Relaxed structures: LiPdAl2

In LiPdAl2, every Al atom was replaced by Ga or In. Each began in the structure of LiPdAl2, and the atoms and the lattice relaxed within its symmetry.

LiPdAl2 (Fm-3m), relaxed in LDA (GPAW):
{"group": "Fm-3m", "cell": {"a": 5.998}, "sites": [["Al", "8c", 0.25, 0.25, 0.25], ["Li", "4a", 0, 0, 0], ["Pd", "4b", 0, 0, 0.5]]}

LiPdAl2 (Fm-3m), relaxed in optB88-vdW (SIESTA):
{"group": "Fm-3m", "cell": {"a": 6.154}, "sites": [["Al", "8c", 0.25, 0.25, 0.25], ["Li", "4a", 0, 0, 0], ["Pd", "4b", 0, 0, 0.5]]}

LiPdGa2 (Fm-3m), relaxed in LDA (GPAW):
{"group": "Fm-3m", "cell": {"a": 6.021}, "sites": [["Ga", "8c", 0.25, 0.25, 0.25], ["Li", "4a", 0, 0, 0], ["Pd", "4b", 0, 0, 0.5]]}

LiPdIn2 (Fm-3m), relaxed in LDA (GPAW):
{"group": "Fm-3m", "cell": {"a": 6.432}, "sites": [["In", "8c", 0.25, 0.25, 0.25], ["Li", "4a", 0, 0, 0], ["Pd", "4b", 0, 0, 0.5]]}

LiPdIn2 (Fm-3m), relaxed in optB88-vdW (SIESTA):
{"group": "Fm-3m", "cell": {"a": 6.68}, "sites": [["In", "8c", 0.25, 0.25, 0.25], ["Li", "4a", 0, 0, 0], ["Pd", "4b", 0, 0, 0.5]]}

LiPdGa2 (Fm-3m), held on the lattice of LiPdAl2, relaxed in LDA (GPAW):
{"group": "Fm-3m", "cell": {"a": 5.998}, "sites": [["Ga", "8c", 0.25, 0.25, 0.25], ["Li", "4a", 0, 0, 0], ["Pd", "4b", 0, 0, 0.5]]}
